Relaxed structures: In2Al3Sb5

In In2Al3Sb5, one In atom in 6 (site 1 of 2) was replaced by Ga, Ge or Pb. All runs used one cell of 30 atoms, in which the atoms and the lattice relaxed.

In2Al3Sb5 (Cm), relaxed in PBE (VASP):
{"group": "Cm", "cell": {"a": 7.823, "b": 4.518, "c": 18.622, "beta": 98.04}, "sites": [["Al", "2a", 0.1001, 0.5, 0.7996], ["Al", "2a", 0.2989, 0.5, 0.3961], ["Al", "2a", 0.4012, 0, 0.2035], ["In", "2a", 0.0009, 0, 0.0027], ["In", "2a", 0.1993, 0, 0.599], ["Sb", "2a", 0.0526, 0, 0.1579], ["Sb", "2a", 0.1484, 0.5, 0.9453], ["Sb", "2a", 0.2516, 0, 0.7542], ["Sb", "2a", 0.3468, 0.5, 0.5417], ["Sb", "2a", 0.4503, 0, 0.3501]]}

Ga substituting for In (site 1 of 2) in In2Al3Sb5 (Cm), 1 in 6, relaxed in PBE (VASP):
30
Lattice="-6.7469 -3.8953 0.0008 6.7482 -3.8976 -0.0004 2.2474 1.2975 18.3473" pbc="T T T"
Sb 0.001 -5.306 0.946
Sb -2.154 -1.243 0.945
Sb 2.154 -1.244 0.945
Al 0.003 -5.216 3.637
Al -2.231 -1.288 3.636
Al 2.232 -1.287 3.636
Sb -4.485 -2.589 4.488
Sb 0.001 -2.611 4.479
Sb 4.487 -2.591 4.479
In -0.002 -2.606 7.34
In 4.49 -2.597 7.339
In -4.495 -2.595 7.352
Sb -2.248 -3.9 8.416
Sb 2.247 -3.895 8.416
Sb -0.007 -0.004 8.398
Al -2.243 -3.899 11.1
Al 2.25 -3.891 11.099
Al -0.004 -0.003 11.087
Sb 0.011 -5.202 11.951
Sb -2.256 -1.302 11.95
Sb 2.248 -1.287 11.95
Al 0.015 -5.206 14.654
Al -2.265 -1.308 14.654
Al 2.247 -1.281 14.653
Sb -0.001 -2.6 15.457
Sb 4.496 -2.599 15.456
Sb -4.499 -2.597 15.592
Ga -4.499 -2.598 18.314
In -0.001 -2.599 18.305
In 4.497 -2.599 18.305

Ge substituting for In (site 1 of 2) in In2Al3Sb5 (Cm), 1 in 6, relaxed in PBE (VASP):
30
Lattice="-6.7618 -3.9039 0.0065 6.7518 -3.8866 -0.0032 2.2407 1.2936 18.4872" pbc="T T T"
Sb -0.004 -5.266 1.005
Sb -2.19 -1.264 1
Sb 2.189 -1.257 1.002
Al -0.015 -5.218 3.702
Al -2.246 -1.297 3.701
Al 2.226 -1.29 3.698
Sb -4.507 -2.602 4.543
Sb -0.008 -2.61 4.539
Sb 4.488 -2.588 4.536
In -4.515 -2.606 7.415
In -0.008 -2.599 7.412
In 4.497 -2.594 7.408
Sb -2.257 -3.899 8.484
Sb 2.247 -3.892 8.481
Sb -0.003 -0.001 8.486
Al -2.266 -3.906 11.171
Al 2.236 -3.896 11.168
Al -0.009 -0.005 11.173
Sb -0.01 -5.197 12.03
Sb -2.266 -1.308 12.024
Sb 2.246 -1.297 12.027
Al -0.009 -5.204 14.731
Al -2.273 -1.312 14.728
Al 2.241 -1.293 14.728
Sb -4.514 -2.606 15.629
Sb -0.012 -2.601 15.565
Sb 4.493 -2.596 15.561
In -0.02 -2.609 18.421
In 4.482 -2.599 18.418
Ge -4.523 -2.611 18.455

Pb substituting for In (site 1 of 2) in In2Al3Sb5 (Cm), 1 in 6, spin-polarized, relaxed in PBE (VASP):
30
Lattice="-6.7988 -3.9253 0.005 6.7917 -3.9129 -0.0025 2.256 1.3025 18.6173" pbc="T T T"
Sb -0.005 -5.123 1.096
Sb -2.344 -1.353 1.089
Sb 2.352 -1.356 1.093
Al -0.013 -5.216 3.785
Al -2.282 -1.317 3.784
Al 2.268 -1.316 3.783
Sb -4.547 -2.625 4.607
Sb -0.006 -2.606 4.617
Sb 4.532 -2.615 4.614
In -4.545 -2.624 7.478
In -0.007 -2.606 7.493
In 4.532 -2.616 7.49
Sb -2.274 -3.919 8.535
Sb 2.26 -3.923 8.532
Sb 0.004 0.002 8.558
Al -2.283 -3.924 11.225
Al 2.252 -3.928 11.222
Al 0 0 11.242
Sb -0.021 -5.219 12.077
Sb -2.265 -1.308 12.071
Sb 2.262 -1.321 12.075
Al -0.028 -5.22 14.778
Al -2.262 -1.306 14.774
Al 2.257 -1.327 14.776
Sb -4.539 -2.621 15.518
Sb -0.01 -2.615 15.663
Sb 4.522 -2.614 15.66
In -0.017 -2.62 18.542
In 4.514 -2.617 18.539
Pb -4.539 -2.621 18.555
